Relaxed structures: InSb

In InSb, a fraction x of the Sb atoms was replaced by N. Every composition used one cell of 8 atoms with 4 of these sites, and the atoms and the lattice relaxed.

In4SbN3 (P-43m), relaxed in LDA (GPAW):
{"group": "P-43m", "cell": {"a": 5.306}, "sites": [["In", "4e", 0.2825, 0.2825, 0.2825], ["N", "3c", 0, 0.5, 0.5], ["Sb", "1a", 0, 0, 0]]}
